Relaxed structures: Ba2YInTe5

In Ba2YInTe5, one Te atom in 20 (next to 2 Y) was replaced by Se or Sb. All runs used one cell of 36 atoms, in which the atoms and the lattice relaxed.

Ba2YInTe5 (P21), relaxed in r2SCAN:
{"group": "P2_1", "cell": {"a": 4.568, "b": 14.315, "c": 10.492, "beta": 102.56}, "sites": [["Ba", "2a", 0.1197, 0.6815, 0.239], ["Ba", "2a", 0.1303, 0.316, 0.2601], ["In", "2a", 0.4422, 0.4332, 0.8847], ["Te", "2a", 0.0504, 0.0495, 0.1006], ["Te", "2a", 0.2917, 0.6619, 0.5838], ["Te", "2a", 0.3093, 0.3668, 0.6192], ["Te", "2a", 0.3546, 0.0012, 0.7098], ["Te", "2a", 0.4965, 0.7633, 0.993], ["Y", "2a", 0.2092, 0.0192, 0.4178]]}

Ba2YInTe5 (P21), relaxed in PBE:
{"group": "P2_1", "cell": {"a": 4.578, "b": 14.275, "c": 10.534, "beta": 102.52}, "sites": [["Ba", "2a", 0.3698, 0.815, 0.7404], ["Ba", "2a", 0.3797, 0.1812, 0.7601], ["In", "2a", 0.0582, 0.9346, 0.1159], ["Te", "2a", 0.0035, 0.2622, 0.0067], ["Te", "2a", 0.1455, 0.5006, 0.2902], ["Te", "2a", 0.1913, 0.8653, 0.3818], ["Te", "2a", 0.2087, 0.1617, 0.4168], ["Te", "2a", 0.4483, 0.5536, 0.8971], ["Y", "2a", 0.2904, 0.5182, 0.5816]]}

Se substituting for Te (next to 2 Y) in Ba2YInTe5 (P21), 1 in 20, relaxed in r2SCAN:
36
Lattice="-9.0938 0.001 0.0001 2.2746 -10.2179 0.0239 4.5467 -0.0335 14.275" pbc="T T T"
Te -6.807 -2.958 0.045
Te -2.284 -2.963 0.045
Y -6.729 -5.942 0.349
Y -2.365 -5.947 0.348
Te -6.812 -9.187 0.759
Te -2.28 -9.19 0.763
Se -4.548 -5.967 2.2
Te 0.002 -5.943 2.32
Ba -4.542 -2.565 2.633
Ba -0.003 -2.428 2.607
Te -4.523 -10.168 3.769
Te -0.021 -10.145 3.774
Ba -2.311 -7.509 4.442
Ba 2.309 -7.533 4.437
Te -2.275 -3.9 5.241
Te 2.279 -3.908 5.239
In -6.812 -1.171 6.188
In -2.281 -1.157 6.186
Te -4.55 -7.28 7.137
Te 0 -7.293 7.121
Y -4.545 -4.294 7.423
Y 0.002 -4.312 7.415
Te -4.547 -1.051 7.869
Te 0.001 -1.062 7.851
Te -2.269 -4.286 9.463
Te 2.272 -4.288 9.463
Ba -2.279 -7.808 9.734
Ba 2.277 -7.812 9.733
Te -2.278 -0.105 10.902
Te 2.278 -0.097 10.928
Ba -4.547 -2.703 11.68
Ba 0.003 -2.682 11.665
Te -0.001 -6.361 12.376
Te 4.547 -6.334 12.433
In 0.004 -9.074 13.356
In 4.544 -9.022 13.367

Se substituting for Te (next to 2 Y) in Ba2YInTe5 (P21), 1 in 20, relaxed in PBE:
36
Lattice="-9.1144 0.0015 0.0002 2.2803 -10.2567 0.0227 4.5569 -0.0323 14.2427" pbc="T T T"
Te -6.823 -2.971 0.036
Te -2.287 -2.977 0.036
Y -6.742 -5.961 0.335
Y -2.373 -5.967 0.334
Te -2.284 -9.21 0.814
Te 2.286 -9.207 0.809
Se -4.558 -5.985 2.188
Te 0.002 -5.962 2.309
Ba -4.552 -2.588 2.62
Ba -0.003 -2.448 2.596
Te -4.533 -10.207 3.742
Te -0.022 -10.184 3.747
Ba 2.312 -7.565 4.419
Ba -2.314 -7.54 4.424
Te -2.278 -3.923 5.213
Te 2.282 -3.932 5.21
In -6.827 -1.178 6.193
In -2.286 -1.163 6.191
Te -4.56 -7.304 7.113
Te 0 -7.319 7.099
Y -4.555 -4.312 7.394
Y 0.003 -4.332 7.388
Te -4.557 -1.073 7.908
Te 0.001 -1.086 7.889
Te -2.274 -4.305 9.44
Te 2.278 -4.307 9.44
Ba -2.285 -7.825 9.707
Ba 2.284 -7.83 9.707
Te -2.283 -0.101 10.859
Te 2.283 -0.094 10.887
Ba -4.557 -2.705 11.642
Ba 0.003 -2.685 11.628
Te -0.001 -6.375 12.324
Te 4.557 -6.344 12.383
In 0.005 -9.103 13.343
In 4.554 -9.047 13.351

Sb substituting for Te (next to 2 Y) in Ba2YInTe5 (P21), 1 in 20, spin-polarized, relaxed in r2SCAN:
36
Lattice="-9.1545 0.0007 -0.0001 2.2894 -10.2353 0.0144 4.5774 -0.0202 14.3068" pbc="T T T"
Te -6.85 -2.949 0.042
Te -2.301 -2.946 0.044
Y -6.884 -5.941 0.265
Y -2.272 -5.939 0.266
Te -6.846 -9.174 0.728
Te -2.308 -9.174 0.728
Sb -4.578 -6.138 2.315
Te 0 -5.985 2.314
Ba 0.004 -2.465 2.614
Ba -4.578 -2.414 2.611
Te -4.58 -10.165 3.781
Te 0.004 -10.177 3.775
Ba -2.276 -7.582 4.554
Ba 2.275 -7.58 4.555
Te -2.304 -3.918 5.234
Te 2.307 -3.917 5.233
In -6.86 -1.193 6.195
In -2.293 -1.195 6.194
Te -4.579 -7.287 7.204
Te -0.001 -7.276 7.205
Y -4.575 -4.299 7.432
Y 0.001 -4.291 7.423
Te 0.001 -1.051 7.85
Te -4.577 -1.044 7.86
Te -2.286 -4.261 9.465
Te 2.288 -4.259 9.465
Ba -2.289 -7.798 9.774
Ba 2.287 -7.797 9.775
Te -2.289 -0.098 10.916
Te 2.289 -0.088 10.944
Ba -4.576 -2.678 11.688
Ba 0.001 -2.679 11.679
Te 4.576 -6.35 12.374
Te 0 -6.344 12.377
In 0 -9.047 13.344
In 4.578 -9.048 13.383

Sb substituting for Te (next to 2 Y) in Ba2YInTe5 (P21), 1 in 20, spin-polarized, relaxed in PBE:
36
Lattice="-9.1741 0.0015 0.0003 2.2953 -10.2771 0.0238 4.5867 -0.034 14.2588" pbc="T T T"
Te -6.864 -2.95 0.037
Te -2.305 -2.948 0.039
Y -6.898 -5.948 0.256
Y -2.278 -5.947 0.257
Te -6.857 -9.165 0.798
Te -2.316 -9.167 0.799
Sb -4.588 -6.18 2.301
Te 0 -6.003 2.308
Ba 0.005 -2.486 2.607
Ba -4.588 -2.447 2.605
Te -4.587 -10.218 3.77
Te 0.003 -10.231 3.758
Ba -2.283 -7.624 4.528
Ba 2.282 -7.624 4.528
Te -2.313 -3.957 5.193
Te 2.316 -3.96 5.192
In -6.873 -1.218 6.199
In -2.299 -1.216 6.196
Te -4.589 -7.328 7.177
Te 0 -7.318 7.177
Y -4.585 -4.336 7.396
Y 0.001 -4.329 7.384
Te -4.586 -1.089 7.897
Te 0.001 -1.097 7.886
Te -2.289 -4.294 9.432
Te 2.292 -4.293 9.432
Ba -2.293 -7.827 9.744
Ba 2.292 -7.827 9.745
Te -2.295 -0.101 10.869
Te 2.295 -0.095 10.89
Ba -4.585 -2.694 11.637
Ba 0.002 -2.69 11.627
Te 0 -6.361 12.318
Te 4.585 -6.376 12.317
In 0.001 -9.074 13.331
In 4.588 -9.09 13.371
